Relaxed structures: VMoN2

The V and Mo atoms of VMoN2 were arranged in different patterns on the sites that they share. All patterns used one cell of 16 atoms with 8 of these sites, and the atoms and the lattice relaxed.

VMoN2 (P3m1), P3m1 order with 12% unlike pairs, relaxed in PBEsol (VASP):
{"group": "P3m1", "cell": {"a": 2.781, "c": 10.909}, "sites": [["Mo", "1a", 0, 0, 0.4932], ["Mo", "1a", 0, 0, 0.7562], ["N", "1b", "1/3", "2/3", 0.1258], ["N", "1b", "1/3", "2/3", 0.3615], ["N", "1c", "2/3", "1/3", 0.6304], ["N", "1c", "2/3", "1/3", 0.8839], ["V", "1a", 0, 0, 0.0053], ["V", "1a", 0, 0, 0.2437]]}

VMoN2 (P63/mmc), P-3m1 order with 25% unlike pairs, relaxed in PBEsol (VASP):
{"group": "P6_3/mmc", "cell": {"a": 2.798, "c": 10.835}, "sites": [["Mo", "2b", 0, 0, 0.25], ["N", "4f", "1/3", "2/3", 0.1219], ["V", "2a", 0, 0, 0]]}

VMoN2 (P3m1), P3m1 order with 19% unlike pairs, relaxed in PBEsol (VASP):
{"group": "P3m1", "cell": {"a": 2.782, "c": 21.805}, "sites": [["Mo", "1a", 0, 0, 0.0032], ["Mo", "1a", 0, 0, 0.3724], ["Mo", "1a", 0, 0, 0.6214], ["Mo", "1a", 0, 0, 0.7532], ["N", "1b", "1/3", "2/3", 0.0698], ["N", "1b", "1/3", "2/3", 0.1877], ["N", "1b", "1/3", "2/3", 0.5573], ["N", "1b", "1/3", "2/3", 0.6841], ["N", "1c", "2/3", "1/3", 0.3087], ["N", "1c", "2/3", "1/3", 0.4362], ["N", "1c", "2/3", "1/3", 0.8189], ["N", "1c", "2/3", "1/3", 0.9361], ["V", "1a", 0, 0, 0.1283], ["V", "1a", 0, 0, 0.2475], ["V", "1a", 0, 0, 0.4971], ["V", "1a", 0, 0, 0.8781]]}

VMoN2 (P-3m1), P-3m1 order with 12% unlike pairs, relaxed in PBEsol (VASP):
{"group": "P-3m1", "cell": {"a": 2.781, "c": 21.815}, "sites": [["Mo", "1a", 0, 0, 0], ["Mo", "1b", 0, 0, 0.5], ["Mo", "2c", 0, 0, 0.3688], ["N", "2d", "1/3", "2/3", 0.3051], ["N", "2d", "1/3", "2/3", 0.4323], ["N", "2d", "1/3", "2/3", 0.8156], ["N", "2d", "1/3", "2/3", 0.9334], ["V", "2c", 0, 0, 0.125], ["V", "2c", 0, 0, 0.2443]]}
